Magnetic moments of CaBe3Co (Cmcm)

The starting structure is that of EuPdGa3 (Cmcm), with Pd replaced by Co, Eu replaced by Ca, and Ga replaced by Be.

Method
VASP relaxed the atoms and the lattice in PBE, with PBE PAW potentials (Be, Ca_pv, Co), a 520 eV cutoff, Gaussian smearing of 0.1 eV and 6×6×5 k-points along the computed cell's own vectors. The spins are collinear and spin–orbit coupling is left out, so no moment has an orbital part. An atom's moment is the part within a sphere round it, so the atoms' moments needn't add up to the cell's. In a test, a search of spin orders like the one below ended with antiparallel spins for three in four known antiferromagnets, and with parallel ones for seven in eight ferromagnets.

Computing times, on virtual CPUs of a shared server
Method | k-points | Work | Runs | Total CPU time
PBE (VASP) | 6×6×5 | 1 cell of 10 atoms, relaxed | 10 | 66 min
A total includes any relaxation, mostly from another method's geometry, and further runs for band edges, spin states, other properties or references, whose cells and meshes can differ.

A machine-learned potential finds that the relaxed structure, once disturbed, distorts and gains about 168 meV per atom or more. The PBE formation energy is against the pure elements, each relaxed by the same method, and has no fitted corrections. In a test on known compounds, such values lay typically 0.05 eV per atom from measured enthalpies, and over 0.18 in one case of ten.

Results
Property | Method and value
Net spin moment of the 10-atom cell | PBE gives 0.00 μB
Formation energy | PBE gives 0.215 eV/atom
Volume | PBE gives 13.33 Å³ per atom

In PBE the state given has no atom with a moment of 0.1 μB or more, and no gap or one of under 0.1 eV. Its spins started with sizes of 2.5 μB on Co. The crystal was first relaxed from a start with parallel spins, and two other patterns of signs were then tried at that geometry. The first state is the one given. The nearest other had antiparallel spins that cancel, and lay within 1 meV per atom of Co of it, above or below. So small a difference leaves the true order open. The relaxation kept the symmetry of the atoms and their starting spins. Any distortions of under 0.02 Å were then averaged out.

As the formation energy is positive, the crystal is unstable against its elements in this method.

Structure
The crystal is orthorhombic, Cmcm (No. 63), with a = 5.751 Å, b = 8.495 Å, c = 5.456 Å. These and the sites are of the conventional cell, and the computed one has 10 atoms.

Element | Site | Position | Spin moment in PBE (μB)
Be | 4c | 0, 0.6444, 1/4 | 0.00
Be | 8e | 0.2723, 0, 0 | 0.00
Ca | 4c | 0, 0.2463, 1/4 | 0.00
Co | 4c | 0, 0.0891, 3/4 | 0.00